Relaxed structures: Ge3N4

In Ge3N4, one N atom in 16 was replaced by S or Se. All runs used one cell of 28 atoms, in which the atoms and the lattice relaxed.

S substituting for N in Ge3N4 (Fd-3m), 1 in 16, relaxed in PBEsol (VASP):
28
Lattice="4.1667 0.0125 4.1667 4.1888 0 -4.1888 0.0127 8.3801 0.0127" pbc="T T T"
Ge 2.107 2.095 -2.082
N 5.268 1.168 -1.155
N 3.032 7.298 -1.157
Ge 3.133 5.254 -1.056
Ge 5.206 3.138 -1.038
N 3.198 3.21 -0.991
N 5.136 5.107 -0.915
Ge 4.114 0.061 -0.074
N 7.363 1.011 0.939
N 3.273 5.107 0.947
Ge 0.996 1.23 0.996
Ge 3.151 3.138 1.017
N 5.172 3.172 0.984
Ge 5.237 5.156 1.048
N 5.231 7.306 1.042
Ge 7.189 7.398 1.019
N 3.033 1.168 1.079
N 1.094 3.154 1.094
N 7.21 5.34 1.101
S 1.151 7.269 1.151
Ge 2.442 5.926 2.442
N 3.042 3.079 3.042
N 5.29 5.34 3.021
Ge 5.208 7.398 3
Ge 3.095 1.086 3.095
N 5.128 1.011 3.174
N 3.264 7.463 3.264
Ge 4.129 4.262 4.129

Se substituting for N in Ge3N4 (Fd-3m), 1 in 16, relaxed in PBEsol (VASP):
28
Lattice="4.1859 0.0036 4.1859 4.2043 0 -4.2043 0.0038 8.4203 0.0038" pbc="T T T"
Ge 2.107 2.112 -2.097
N 5.282 1.186 -1.161
N 3.02 7.34 -1.184
Ge 3.14 5.281 -1.065
Ge 5.219 3.147 -1.039
N 3.205 3.225 -1
N 5.152 5.109 -0.905
Ge 4.123 0.07 -0.081
N 7.381 1.021 0.937
N 3.299 5.109 0.948
Ge 0.986 1.259 0.986
Ge 3.166 3.147 1.015
N 5.191 3.171 0.986
N 5.233 7.346 1.029
Ge 7.186 7.444 1.011
N 3.043 1.186 1.077
N 1.096 3.176 1.096
Ge 5.259 5.143 1.055
N 7.223 5.351 1.106
Se 1.185 7.269 1.185
Ge 2.518 5.877 2.518
N 3.049 3.086 3.049
N 5.31 5.351 3.018
Ge 5.216 7.444 2.981
Ge 3.1 1.092 3.1
N 5.142 1.021 3.177
N 3.279 7.501 3.279
Ge 4.147 4.273 4.147
